Crystal record: Ti3Ta3Al2C4 (P-3m1)

The starting structure is that of Ta3AlC2 (P6_3/mmc), with half of the Ta replaced by Ti in one ordered arrangement.

We optimised the atoms and lattice with plane-wave PBE in VASP, keeping the symmetry. For comparison we relaxed it with the machine-learned potential MACE-MPA-0.

Computing times, on virtual CPUs of a shared server
Method | k-points | One run
PBE (VASP) | 11×11×2 | 2.7 min on 2 CPUs
MS2 (VASP) | 11×11×2 | 21 min on 4 CPUs
MACE-MPA-0 | n/a | under 1 s on 1 CPU
One run is the wall time to compute the 12-atom cell from scratch, at fixed geometry with those k-points, plus any analysis of its bands, orbitals and charges, which differs between methods.

The density of states is a broadened average over interpolated bands, and can be 20% or more from the value at the Fermi level itself. The formation energy's elemental references include diamond-cubic C.

data_Ti3Ta3Al2C4
_symmetry_space_group_name_H-M 'P-3m1'
_symmetry_Int_Tables_number 164
_cell_length_a 3.097
_cell_length_b 3.097
_cell_length_c 18.929
_cell_angle_alpha 90
_cell_angle_beta 90
_cell_angle_gamma 120
loop_
_atom_site_label
_atom_site_fract_x
_atom_site_fract_y
_atom_site_fract_z
C1 0.6667 0.3333 0.4299
C2 0.6667 0.3333 0.068
Al1 0 0 0.2447
Ti1 0.3333 0.6667 0.1248
Ti2 0 0 0
Ta1 0.3333 0.6667 0.3641
Ta2 0 0 0.5

At 0 K, MACE-MPA-0 finds no imaginary vibration in a supercell of 48 atoms.

Property | Method and value
Formation energy (eV/atom) | PBE gives −0.719, MACE-MPA-0 gives −0.721
Volume per atom (Å³) | PBE gives 13.10, MACE-MPA-0 gives 12.92
Bulk modulus (GPa) | MACE-MPA-0 gives 194
Density of states within 0.4 eV of E_F (states/eV per atom) | PBE gives 0.29

It has no band gap in PBE, and the states at the Fermi level are mainly Ti d and Ta d.